Sr3Ta2ZrO9 (P-3m1)

This crystal was modelled from Sr3Ta2TiO9 (P-3m1) by replacing Ti by Zr.

How was it computed?
The geometry is from r2SCAN (our DFT code, 500 eV cutoff) under symmetry constraints. Values from the hybrid HSE06 (our DFT code) and PBEsol (our DFT code) follow a separate relaxation.

Computing times, on virtual CPUs of a shared AMD EPYC server
Method | k-points | One run
r2SCAN (our DFT code) | 6×6×4 | 40 s on 1 CPU
PBEsol (our DFT code) | 6×6×4 | 26 s on 1 CPU
revTPSS (VASP) | 6×6×4 | not given
HSE06 (our DFT code) | 6×6×4 | 52 s on 6 CPUs
One run is the wall time to compute the 15-atom cell from scratch, at fixed geometry with those k-points, plus any analysis of its bands, orbitals and charges, which differs between methods.

HSE06 tends to make a metal's bands too wide and its moments too large, so a GGA is often nearer to measurement. The density of states is a broadened average over interpolated bands, and can be 20% or more from the value at the Fermi level itself.

Where are the atoms?
The crystal is trigonal (P-3m1). Its primitive cell in POSCAR format:
Sr3Ta2ZrO9
1.0
2.8793 4.9871 0
2.8793 -4.9871 0
0 0 -7.0397
O Zr Sr Ta
9 1 3 2
Direct
0.5 0 0
0 0.5 0
0.5 0.5 0
0.1701 0.8299 0.6726
0.8299 0.1701 0.3274
0.1701 0.3402 0.6726
0.8299 0.6598 0.3274
0.6598 0.8299 0.6726
0.3402 0.1701 0.3274
0 0 0.5
0 0 0
0.3333 0.6667 0.3352
0.6667 0.3333 0.6648
0.3333 0.6667 0.8373
0.6667 0.3333 0.1627

What does the calculation predict?
Property | Method and value
Formation energy (eV/atom) | r2SCAN gives −3.266, HSE06 gives −3.058, PBEsol gives −3.083
Volume per atom (Å³) | r2SCAN gives 13.48, HSE06 gives 13.40, PBEsol gives 13.33
Bulk modulus (GPa) | r2SCAN gives 187, HSE06 gives 189, PBEsol gives 185
Density of states within 0.4 eV of E_F (states/eV per atom) | r2SCAN gives 0.21, HSE06 gives 0.19, PBEsol gives 0.20
Shear modulus (GPa) | r2SCAN gives 86, HSE06 gives 83, PBEsol gives 82

It has no band gap in r2SCAN, and the states at the Fermi level are mainly Ta d. It has none in HSE06 either.

What is known of its stability?
At 0 K, PBEsol finds no imaginary vibration at the zone centre, though the machine-learned potential MACE-MPA-0 finds it unstable, with imaginary vibration at the zone centre (down to 58i cm⁻¹).